Relaxed structures: Sr2IrZn

In Sr2IrZn, every Ir atom was replaced by Cu, Rh or Au. Each began in the structure of Sr2IrZn, and the atoms and the lattice relaxed within its symmetry.

Sr2IrZn (Amm2), relaxed in PBEsol (our DFT code):
{"group": "Amm2", "cell": {"a": 4.339, "b": 4.467, "c": 11.063}, "sites": [["Ir", "2a", 0, 0, 0.3039], ["Sr", "2a", 0, 0, 0.9999], ["Sr", "2b", 0.5, 0, 0.7173], ["Zn", "2b", 0.5, 0, 0.4121]]}

Sr2IrZn (Amm2), relaxed in vdW-DF2 (VASP):
{"group": "Amm2", "cell": {"a": 4.506, "b": 4.618, "c": 11.402}, "sites": [["Ir", "2a", 0, 0, 0.2981], ["Sr", "2a", 0, 0, 0.9994], ["Sr", "2b", 0.5, 0, 0.718], ["Zn", "2b", 0.5, 0, 0.4178]]}

Sr2IrZn (Amm2), relaxed in LDA (SIESTA):
{"group": "Amm2", "cell": {"a": 4.259, "b": 4.34, "c": 10.903}, "sites": [["Ir", "2a", 0, 0, 0.301], ["Sr", "2a", 0, 0, 0.0009], ["Sr", "2b", 0.5, 0, 0.7161], ["Zn", "2b", 0.5, 0, 0.4153]]}

Sr2CuZn (Amm2), relaxed in PBEsol (our DFT code):
{"group": "Amm2", "cell": {"a": 4.332, "b": 4.52, "c": 11.665}, "sites": [["Cu", "2a", 0, 0, 0.305], ["Sr", "2a", 0, 0, 0.9996], ["Sr", "2b", 0.5, 0, 0.7161], ["Zn", "2b", 0.5, 0, 0.4126]]}

Sr2CuZn (Amm2), relaxed in vdW-DF2 (VASP):
{"group": "Amm2", "cell": {"a": 4.593, "b": 4.57, "c": 12.083}, "sites": [["Cu", "2a", 0, 0, 0.7088], ["Sr", "2a", 0, 0, 0.0004], ["Sr", "2b", 0.5, 0, 0.2819], ["Zn", "2b", 0.5, 0, 0.5756]]}

Sr2CuZn (Amm2), relaxed in LDA (SIESTA):
{"group": "Amm2", "cell": {"a": 4.254, "b": 4.411, "c": 11.275}, "sites": [["Cu", "2a", 0, 0, 0.3028], ["Sr", "2a", 0, 0, 0.0019], ["Sr", "2b", 0.5, 0, 0.7145], ["Zn", "2b", 0.5, 0, 0.4142]]}

Sr2RhZn (Amm2), relaxed in vdW-DF2 (VASP):
{"group": "Amm2", "cell": {"a": 4.499, "b": 4.587, "c": 11.613}, "sites": [["Rh", "2a", 0, 0, 0.2989], ["Sr", "2a", 0, 0, 0.9975], ["Sr", "2b", 0.5, 0, 0.7177], ["Zn", "2b", 0.5, 0, 0.4192]]}

Sr2RhZn (Amm2), relaxed in LDA (SIESTA):
{"group": "Amm2", "cell": {"a": 4.235, "b": 4.319, "c": 11.048}, "sites": [["Rh", "2a", 0, 0, 0.3015], ["Sr", "2a", 0, 0, 0.9998], ["Sr", "2b", 0.5, 0, 0.7158], ["Zn", "2b", 0.5, 0, 0.4162]]}

Sr2AuZn (Amm2), relaxed in PBEsol (our DFT code):
{"group": "Amm2", "cell": {"a": 4.475, "b": 4.486, "c": 11.613}, "sites": [["Au", "2a", 0, 0, 0.2957], ["Sr", "2a", 0, 0, 0.0014], ["Sr", "2b", 0.5, 0, 0.7164], ["Zn", "2b", 0.5, 0, 0.4199]]}

Sr2AuZn (Amm2), relaxed in vdW-DF2 (VASP) (doubtful: it relaxed to a cell whose proportions differ from the given one's by over 8%):
{"group": "Amm2", "cell": {"a": 4.831, "b": 4.484, "c": 12.104}, "sites": [["Au", "2a", 0, 0, 0.7218], ["Sr", "2a", 0, 0, 0.0029], ["Sr", "2b", 0.5, 0, 0.2797], ["Zn", "2b", 0.5, 0, 0.5623]]}

Sr2AuZn (Amm2), relaxed in LDA (SIESTA):
{"group": "Amm2", "cell": {"a": 4.411, "b": 4.353, "c": 11.356}, "sites": [["Au", "2a", 0, 0, 0.7057], ["Sr", "2a", 0, 0, 0.9974], ["Sr", "2b", 0.5, 0, 0.2852], ["Zn", "2b", 0.5, 0, 0.5784]]}

Sr2CuZn (Amm2), held on the lattice of Sr2IrZn, relaxed in r2SCAN (our DFT code):
{"group": "Amm2", "cell": {"a": 4.377, "b": 4.551, "c": 11.172}, "sites": [["Cu", "2a", 0, 0, 0.3051], ["Sr", "2a", 0, 0, 0.0026], ["Sr", "2b", 0.5, 0, 0.7136], ["Zn", "2b", 0.5, 0, 0.412]]}

Sr2CuZn (Amm2), held on the lattice of Sr2IrZn, relaxed in PBEsol (our DFT code):
{"group": "Amm2", "cell": {"a": 4.339, "b": 4.467, "c": 11.062}, "sites": [["Cu", "2a", 0, 0, 0.3031], ["Sr", "2a", 0, 0, 0.0023], ["Sr", "2b", 0.5, 0, 0.7141], ["Zn", "2b", 0.5, 0, 0.4138]]}

Sr2CuZn (Amm2), held on the lattice of Sr2IrZn, relaxed in vdW-DF2 (VASP):
{"group": "Amm2", "cell": {"a": 4.506, "b": 4.617, "c": 11.401}, "sites": [["Cu", "2a", 0, 0, 0.2913], ["Sr", "2a", 0, 0, 0.0014], ["Sr", "2b", 0.5, 0, 0.7167], ["Zn", "2b", 0.5, 0, 0.4238]]}

Sr2CuZn (Amm2), held on the lattice of Sr2IrZn, relaxed in LDA (SIESTA):
{"group": "Amm2", "cell": {"a": 4.259, "b": 4.34, "c": 10.903}, "sites": [["Cu", "2a", 0, 0, 0.3016], ["Sr", "2a", 0, 0, 0.0038], ["Sr", "2b", 0.5, 0, 0.7133], ["Zn", "2b", 0.5, 0, 0.4146]]}
